Relaxed structures: Ga2NAs

In Ga2NAs, every As atom was replaced by P or Sb. Each began in the structure of Ga2NAs, and the atoms and the lattice relaxed within its symmetry.

Ga2NSb (R3m), unstable to distortion according to a learned potential, relaxed in PBE (Quantum ESPRESSO):
{"group": "R3m", "cell": {"a": 3.712, "c": 19.989}, "sites": [["Ga", "3a", 0, 0, 0.0264], ["Ga", "3a", 0, 0, 0.4801], ["N", "3a", 0, 0, 0.1241], ["Sb", "3a", 0, 0, 0.6194]]}

Ga2NSb (R3m), held on the lattice of Ga2NAs, relaxed in PBE (Quantum ESPRESSO):
{"group": "R3m", "cell": {"a": 3.634, "c": 18.285}, "sites": [["Ga", "3a", 0, 0, 0.0251], ["Ga", "3a", 0, 0, 0.4784], ["N", "3a", 0, 0, 0.1287], ["Sb", "3a", 0, 0, 0.6179]]}
